Crystal record: InAlPSb (P-4m2)

The starting structure is that of InP (F-43m), with 1/2 of the P replaced by Sb and 1/2 of the In replaced by Al in one ordered arrangement.

Method
PBEsol: plane-wave DFT (VASP), gave the structure
G0W0@PBEsol: many-body GW (VASP), at the PBEsol geometry
SevenNet-l3i5: machine-learned potential, relaxed for itself
r2SCAN: meta-GGA DFT (VASP), at the PBEsol geometry

Computing times, on virtual CPUs of a shared server
Method | k-points | One run
PBEsol (VASP) | 6×6×2 | not given
r2SCAN (VASP) | 6×6×2 | not given
B3PW91 (PySCF) | 3×3×1 | 6 min on 1 CPU
G0W0@PBEsol (VASP) | 3×3×1 | not given
SevenNet-l3i5 | n/a | under 1 s on 1 CPU
One run is the wall time to compute the 8-atom cell from scratch, at fixed geometry with those k-points, plus any analysis of its bands, orbitals and charges, which differs between methods.

The G0W0@PBEsol gap is rough, as its k-mesh is coarse. The formation energy's elemental references include orthorhombic P.

Structure
The crystal is tetragonal (P-4m2). Its primitive cell in POSCAR format:
InAlPSb
1.0
4.2415 0 0
0 0 -4.2415
0 12.0188 0
Al P In Sb
2 2 2 2
Direct
0 0.5 0.1033
0.5 0 0.8967
0.5 0.5 0.5
0.5 0.5 0
0.5 0 0.3799
0 0.5 0.6201
0 0 0.7671
0 0 0.2329

Al has 2 P at 2.46 and 2 Sb at 2.63 Å; In has 2 P at 2.57 and 2 Sb at 2.76 Å.

Stability
At 0 K, PBEsol finds no imaginary vibration at the zone centre.

Properties
Property | Method and value
Band gap (eV) | PBEsol gives 0.14, G0W0@PBEsol gives 0.59, r2SCAN gives 0.55
Formation energy (eV/atom) | PBEsol gives −0.166, SevenNet-l3i5 gives −0.231
Volume per atom (Å³) | PBEsol gives 27.03, SevenNet-l3i5 gives 28.19
Bulk modulus (GPa) | PBEsol gives 60, SevenNet-l3i5 gives 51
Harmonic-mean electron mass (m_e) | r2SCAN gives 0.105
Harmonic-mean hole mass (m_e) | r2SCAN gives 0.17

The PBEsol gap is so narrow that the bands may be crossed or inverted. The hybrid B3PW91 in the program PySCF disagrees on the band gap, giving 1.28 eV.